Relaxed structures: Ti3Si5C8

In Ti3Si5C8, one Si atom in 10 (site 4 of 5) was replaced by B or Al. All runs used one cell of 32 atoms, in which the atoms and the lattice relaxed.

Ti3Si5C8 (Pm), relaxed in B3LYP:
{"group": "Pm", "cell": {"a": 5.531, "b": 3.178, "c": 10.478, "beta": 90.0}, "sites": [["C", "1a", 0.1667, 0, 0.7487], ["C", "1a", 0.4864, 0, 0.5069], ["C", "1a", 0.4984, 0, 0.9881], ["C", "1a", 0.8344, 0, 0.2498], ["C", "1b", 0.0142, 0.5, 0.5098], ["C", "1b", 0.3344, 0.5, 0.2645], ["C", "1b", 0.6658, 0.5, 0.7463], ["C", "1b", 0.9994, 0.5, 0.9864], ["Si", "1a", 0.1661, 0, 0.9314], ["Si", "1a", 0.4979, 0, 0.6889], ["Si", "1b", 0.0008, 0.5, 0.6909], ["Si", "1b", 0.3328, 0.5, 0.4456], ["Si", "1b", 0.6657, 0.5, 0.9313], ["Ti", "1a", 0.4981, 0, 0.1883], ["Ti", "1a", 0.8343, 0, 0.4418], ["Ti", "1b", 0.0046, 0.5, 0.1854]]}

B substituting for Si (site 4 of 5) in Ti3Si5C8 (Pm), 1 in 10, spin-polarized, relaxed in r2SCAN:
32
Lattice="0 -6.2882 0 -5.4697 -3.1441 -0.001 -0.002 3.1441 -10.4321" pbc="T T T"
Ti -5.446 -6.288 -8.534
Ti -2.734 -4.711 -8.498
Ti -5.433 -3.144 -8.511
Ti -2.734 -1.578 -8.498
C -0.897 -1.574 -7.826
C -0.897 1.574 -7.826
C -3.627 -3.144 -7.674
C -3.635 0 -7.69
Si -3.65 -6.288 -5.797
Ti -0.908 -4.717 -5.826
Si -3.643 -3.144 -5.798
Ti -0.908 -1.571 -5.826
C -5.392 -6.288 -5.1
C -2.819 -4.714 -5.145
C -5.38 -3.144 -5.111
C -2.819 -1.575 -5.145
Si -2.76 -4.703 -3.241
Si -5.451 -3.144 -3.22
Si 0 -3.144 -3.218
Si -2.76 -1.585 -3.241
C -1.828 -6.288 -2.831
C -4.561 -7.861 -2.613
C -4.561 -4.715 -2.613
C -1.836 -3.144 -2.643
Si -4.577 -7.843 -0.707
Si -4.577 -4.734 -0.707
Si -1.816 -3.144 -0.712
B -1.836 -6.288 -0.343
C -2.688 -7.755 -0.162
C -0.136 -6.288 -0.183
C -2.688 -4.821 -0.162
C -0.012 -3.144 -0.148

B substituting for Si (site 4 of 5) in Ti3Si5C8 (Pm), 1 in 10, spin-polarized, relaxed in PBEsol:
32
Lattice="0 -6.2835 0 -5.4659 -3.1417 0.0121 0.023 3.1417 -10.2808" pbc="T T T"
Ti -5.425 -6.283 -8.428
Ti -2.711 -4.701 -8.405
Ti -2.711 -1.583 -8.405
Ti -5.399 -3.142 -8.347
C -0.881 -1.578 -7.726
C -0.881 1.578 -7.726
C -3.608 0 -7.607
C -3.585 -3.142 -7.547
Si -3.631 -6.283 -5.714
Ti -0.908 -4.712 -5.745
Si -3.629 -3.142 -5.669
Ti -0.908 -1.572 -5.745
C -5.379 -6.283 -5.038
C -2.8 -4.725 -5.035
C -5.389 -3.142 -5.012
C -2.8 -1.559 -5.035
Si 0.002 -3.142 -3.174
Si -2.738 -4.725 -3.133
Si -2.738 -1.558 -3.133
Si -0.009 0 -3.128
C -4.557 -7.851 -2.569
C -4.557 -4.715 -2.569
C -1.824 -3.142 -2.603
C -1.823 -6.283 -2.509
Si -4.564 -7.842 -0.67
Si -4.564 -4.725 -0.67
Si -1.815 -3.142 -0.681
B -1.831 -6.283 -0.611
C -2.685 -7.76 -0.191
C -0.122 -6.283 -0.227
C -2.685 -4.807 -0.191
C -0.004 -3.142 -0.127

B substituting for Si (site 4 of 5) in Ti3Si5C8 (Pm), 1 in 10, spin-polarized, relaxed in HSE06:
32
Lattice="0 -6.2766 0 -5.461 -3.1383 -0.0029 -0.0057 3.1383 -10.3932" pbc="T T T"
Ti -5.445 -6.277 -8.5
Ti -2.733 -4.702 -8.465
Ti -5.432 -3.138 -8.476
Ti -2.733 -1.575 -8.465
C -0.902 -1.571 -7.796
C -0.902 1.571 -7.796
C -3.628 -3.138 -7.659
C -3.635 0 -7.675
Si -3.646 -6.277 -5.781
Ti -0.907 -4.708 -5.803
Si -3.639 -3.138 -5.783
Ti -0.907 -1.569 -5.803
C -5.388 -6.277 -5.089
C -2.811 -4.705 -5.134
C -5.376 -3.138 -5.1
C -2.811 -1.572 -5.134
Si -5.46 -6.277 -3.206
Si -2.756 -4.693 -3.23
Si -5.44 -3.138 -3.207
Si -2.756 -1.584 -3.23
C -1.825 -6.277 -2.822
C -4.553 -7.847 -2.605
C -4.553 -4.707 -2.605
C -1.832 -3.138 -2.632
Si -4.569 -7.829 -0.703
Si -4.569 -4.724 -0.703
Si -1.813 -3.138 -0.706
B -1.834 -6.277 -0.34
C -2.682 -7.738 -0.158
C -0.137 -6.277 -0.176
C -2.682 -4.816 -0.158
C -0.012 -3.138 -0.141

B substituting for Si (site 4 of 5) in Ti3Si5C8 (Pm), 1 in 10, spin-polarized, relaxed in B3LYP:
32
Lattice="0 -6.3117 0 -5.4916 -3.1559 -0.0035 -0.0069 3.1559 -10.5074" pbc="T T T"
Ti -5.476 -6.312 -8.587
Ti -2.751 -4.729 -8.551
Ti -5.466 -3.156 -8.574
Ti -2.751 -1.583 -8.551
C -0.907 -1.579 -7.879
C -0.907 1.579 -7.879
C -3.653 -3.156 -7.737
C -3.657 0 -7.746
Ti -0.912 -4.734 -5.869
Ti -0.912 -1.577 -5.869
Si -3.669 -6.312 -5.84
Si -3.662 -3.156 -5.85
C -2.83 -4.728 -5.193
C -5.403 -3.156 -5.158
C -2.83 -1.584 -5.193
C -5.418 -6.312 -5.14
Si -2.772 -4.718 -3.278
Si -5.469 -3.156 -3.257
Si -2.772 -1.593 -3.278
Si -5.49 -6.312 -3.246
C -1.834 -6.312 -2.898
C -1.843 -3.156 -2.662
C -4.578 -7.892 -2.635
C -4.578 -4.732 -2.635
Si -4.597 -7.87 -0.717
Si -4.597 -4.753 -0.717
Si -1.82 -3.156 -0.718
B -1.841 -6.312 -0.315
C -0.138 -6.312 -0.165
C -2.698 -7.782 -0.148
C -2.698 -4.842 -0.148
C -0.011 -3.156 -0.147

Al substituting for Si (site 4 of 5) in Ti3Si5C8 (Pm), 1 in 10, spin-polarized, relaxed in r2SCAN:
32
Lattice="0 -6.371 0 -5.5529 -3.1855 0.0098 0.0186 3.1855 -10.3717" pbc="T T T"
Ti -5.513 -6.371 -8.444
Ti -2.777 -4.786 -8.416
Ti -5.513 -3.185 -8.432
Ti -2.777 -1.585 -8.416
C -0.906 -1.592 -7.778
C -0.906 1.592 -7.778
C -3.685 -3.185 -7.637
C -3.691 0 -7.619
Ti -0.912 -4.779 -5.783
Si -3.693 -3.185 -5.761
Ti -0.912 -1.592 -5.783
Si -3.704 -6.371 -5.747
C -5.463 -6.371 -5.077
C -2.854 -4.777 -5.122
C -5.446 -3.185 -5.089
C -2.854 -1.594 -5.122
Si -5.543 -6.371 -3.191
Si -2.789 -4.769 -3.219
Si -5.526 -3.185 -3.2
Si -2.789 -1.602 -3.219
C -1.84 -6.371 -2.738
C -4.619 -7.963 -2.601
C -4.619 -4.779 -2.601
C -1.851 -3.185 -2.633
Si -4.617 -7.976 -0.682
Si -4.617 -4.766 -0.682
Si -1.87 -3.185 -0.688
Al -1.855 -6.371 -0.631
C -2.822 -4.713 -0.097
C -5.479 -3.185 -0.13
C -0.001 -3.185 -0.148
C -2.822 -1.658 -0.097

Al substituting for Si (site 4 of 5) in Ti3Si5C8 (Pm), 1 in 10, spin-polarized, relaxed in PBEsol:
32
Lattice="0 -6.3427 0 -5.5388 -3.1714 0.0141 0.0264 3.1714 -10.3634" pbc="T T T"
Ti -5.491 -6.343 -8.421
Ti -2.765 -4.764 -8.407
Ti -5.493 -3.171 -8.414
Ti -2.765 -1.579 -8.407
C -0.9 -1.583 -7.771
C -0.9 1.583 -7.771
C -3.671 -3.171 -7.632
C -3.673 0 -7.611
Ti -0.913 -4.759 -5.787
Si -3.682 -3.171 -5.756
Ti -0.913 -1.584 -5.787
Si -3.688 -6.343 -5.74
C -5.451 -6.343 -5.077
C -2.84 -4.753 -5.118
C -5.438 -3.171 -5.088
C -2.84 -1.589 -5.118
Si -5.529 -6.343 -3.188
Si -2.777 -4.756 -3.216
Si -5.525 -3.171 -3.197
Si -2.777 -1.587 -3.216
C -1.836 -6.343 -2.709
C -4.606 -7.928 -2.597
C -4.606 -4.757 -2.597
C -1.842 -3.171 -2.631
Si -4.604 -7.938 -0.681
Al -1.837 -6.343 -0.652
Si -4.604 -4.747 -0.681
Si -1.85 -3.171 -0.693
C -5.536 -6.343 -0.131
C -2.814 -4.684 -0.083
C -5.451 -3.171 -0.1
C -2.814 -1.659 -0.083

Al substituting for Si (site 4 of 5) in Ti3Si5C8 (Pm), 1 in 10, spin-polarized, relaxed in r2SCAN+D3(BJ)-ATM:
32
Lattice="0 -6.3547 0 -5.5411 -3.1774 0.0094 0.0177 3.1774 -10.3418" pbc="T T T"
Ti -5.5 -6.355 -8.42
Ti -2.771 -4.773 -8.393
Ti -5.501 -3.177 -8.408
Ti -2.771 -1.582 -8.393
C -0.904 -1.588 -7.756
C -0.904 1.588 -7.756
C -3.677 -3.177 -7.616
C -3.682 0 -7.598
Ti -0.912 -4.767 -5.766
Ti -0.912 -1.588 -5.766
Si -3.697 -6.355 -5.732
Si -3.686 -3.177 -5.745
C -5.452 -6.355 -5.063
C -2.85 -4.765 -5.107
C -5.436 -3.177 -5.075
C -2.85 -1.59 -5.107
Si -5.532 -6.355 -3.182
Si -2.784 -4.757 -3.209
Si -5.515 -3.177 -3.189
Si -2.784 -1.598 -3.209
C -1.838 -6.355 -2.731
C -4.61 -7.943 -2.593
C -4.61 -4.767 -2.593
C -1.848 -3.177 -2.626
Si -4.607 -7.956 -0.679
Si -4.607 -4.754 -0.679
Si -1.864 -3.177 -0.686
Al -1.849 -6.355 -0.628
C -2.815 -4.701 -0.099
C -5.468 -3.177 -0.13
C -0.001 -3.177 -0.149
C -2.815 -1.654 -0.099

Al substituting for Si (site 4 of 5) in Ti3Si5C8 (Pm), 1 in 10, spin-polarized, relaxed in B3LYP:
32
Lattice="0 -6.3956 0 -5.5769 -3.1978 0.0056 0.0106 3.1978 -10.4362" pbc="T T T"
Ti -5.544 -6.396 -8.495
Ti -2.797 -4.804 -8.469
Ti -5.549 -3.198 -8.489
Ti -2.797 -1.591 -8.469
C -0.92 -1.599 -7.827
C -0.92 1.599 -7.827
C -3.711 -3.198 -7.691
C -3.713 0 -7.669
Si -3.724 -6.396 -5.787
Ti -0.919 -4.797 -5.823
Si -3.715 -3.198 -5.803
Ti -0.919 -1.599 -5.823
C -2.866 -4.795 -5.157
C -2.866 -1.601 -5.157
C -5.494 -6.396 -5.116
C -5.479 -3.198 -5.127
Si -5.567 -6.396 -3.219
Si -2.806 -4.782 -3.247
Si -5.545 -3.198 -3.228
Si -2.806 -1.614 -3.247
C -1.853 -6.396 -2.769
C -4.64 -7.995 -2.618
C -4.64 -4.796 -2.618
C -1.861 -3.198 -2.649
Si -4.636 -8.009 -0.693
Si -4.636 -4.783 -0.693
Si -1.874 -3.198 -0.7
Al -1.854 -6.396 -0.612
C -2.834 -4.73 -0.099
C -5.503 -3.198 -0.121
C 0 -3.198 -0.14
C -2.834 -1.665 -0.099
